Relaxed structures: LaYNb2O8

The amount of P in LaYNb2O8 was varied, by putting it in place of one O atom (site 2 of 4) in cells of 24 and 12 atoms. In each cell the atoms and the lattice relaxed.

P substituting for O (site 2 of 4) in LaYNb2O8 (C2), 6.25% P, spin-polarized, relaxed in PBEsol (VASP):
24
Lattice="-0.4656 -5.6818 -4.0477 0.0214 5.5607 -3.891 7.2358 0.3101 -0.0455" pbc="T T T"
Nb 5.362 1.577 -6.468
O -0.335 -0.207 -6.287
Y 1.59 1.415 -5.917
O 2.676 -0.647 -5.747
O 0.016 -3.335 -5.621
O 3.741 2.233 -5.623
P 4.877 0.785 -4.251
O 1.369 3.237 -4.281
O 1.428 -5.283 -4.21
O 4.76 -2.358 -4.153
O 4.837 -5.062 -4.052
La -0.19 -1.44 -4.068
Nb 3.216 -1.18 -4.006
La 3.585 4.15 -3.921
Nb 0.031 4.465 -3.947
O 1.504 0.432 -3.756
O 1.883 -2.423 -3.538
O 5.9 3.618 -3.45
O 6.777 -2.829 -2.431
O 3.314 -0.463 -2.192
O 3.34 2.271 -2.162
Nb 1.903 1.133 -1.964
Y 5.644 1.872 -1.888
O 7.037 -0.005 -1.831

P substituting for O (site 2 of 4) in LaYNb2O8 (C2), 12.5% P, spin-polarized, relaxed in PBEsol (VASP):
12
Lattice="-3.4203 0.4533 3.9192 4.0261 -0.2627 4.0019 3.1482 5.5514 0.2223" pbc="T T T"
O 1.904 3.426 0.725
O 3.928 5.015 1.847
Y 1.442 1.627 2.173
P -1.079 0.891 3.738
O 1.377 3.222 3.873
O 1.92 0.472 4.058
La 3.775 3.969 4.073
Nb 0.126 4.598 4.126
Nb 1.645 1.341 5.722
O 3.36 2.23 5.722
O 0.328 2.511 6.369
O 3.797 5.151 6.433
